Crystal record: In3Al2PSb4 (C2)

This crystal was modelled from In3Al2AsSb4 (C2; itself made from InSb by substitution) by replacing As by P.

VASP relaxed the cell in r2SCAN, with PBE PAW potentials (Al, P, In_d, Sb), a 520 eV cutoff, Gaussian smearing of 0.02 eV. That geometry also served for the hybrid HSE06 (VASP). A copy was also relaxed with PBEsol (VASP).

Computing times, on virtual CPUs of a shared Intel Xeon server
Method | k-points | One run
r2SCAN (VASP) | 5×5×4 | not given
PBEsol (VASP) | 5×5×4 | not given
r2SCAN+D3(BJ) (GPAW) | 5×5×4 | 31 min on 8 CPUs
TASK (GPAW) | 5×5×4 | 40 min on 8 CPUs
HSE06 (VASP) | 3×3×2 | not given
sX-LDA (VASP) | 3×3×2 | not given
One run is the wall time to compute the 10-atom cell from scratch, at fixed geometry with those k-points, plus any analysis of its bands, orbitals and charges, which differs between methods.

Spin-orbit coupling is left out of the properties listed below, though the crystal holds Sb. The formation energy's elemental references include orthorhombic P. Optical values are for the mean permittivity over polarisations, from direct transitions, broadened by 0.1 eV or more, and lack excitons, local fields and phonons. They have a k-mesh of their own (8×8×6), which can leave them a few per cent off. For HSE06 they come from the transitions of r2SCAN, all moved by the difference between the direct gaps, which can jump by a few tenths of an eV where that gap changes its k-point or its bands. The onset of absorption is not the band gap. In tests on known crystals, it was typically 23% too low in PBEsol and 8% too low in r2SCAN, but 9% too high with the hybrid HSE06.

data_In3Al2PSb4
_symmetry_space_group_name_H-M 'C2'
_symmetry_Int_Tables_number 5
_cell_length_a 13.891
_cell_length_b 6.261
_cell_length_c 9.868
_cell_angle_alpha 90
_cell_angle_beta 134.62
_cell_angle_gamma 90
loop_
_atom_site_label
_atom_site_fract_x
_atom_site_fract_y
_atom_site_fract_z
Al1 0.4051 0.2214 0.5887
P1 0 0.9244 0.5
In1 0 0.199 0
In2 0.1873 0.1768 0.7772
Sb1 0.2924 0.4506 0.678
Sb2 0.0931 0.4645 0.8824

Property | Method and value
Band gap (eV) | r2SCAN gives 0.87, HSE06 gives 1.10, PBEsol gives 0.43
Formation energy (eV/atom) | r2SCAN gives −0.288, PBEsol gives −0.130
Volume per atom (Å³) | r2SCAN gives 30.55, PBEsol gives 30.17
Onset of strong absorption (10 per μm), in eV | r2SCAN gives 1.91, HSE06 gives 2.10, PBEsol gives 1.57

In r2SCAN the gap is direct; the valence edge is mainly Sb p; the conduction edge is mainly Sb s and In s. TASK in the program GPAW disagrees on the band gap, giving 1.47 eV.

At 0 K, the machine-learned potential MACE-MPA-0+D3(BJ) finds no imaginary vibration in a supercell of 40 atoms.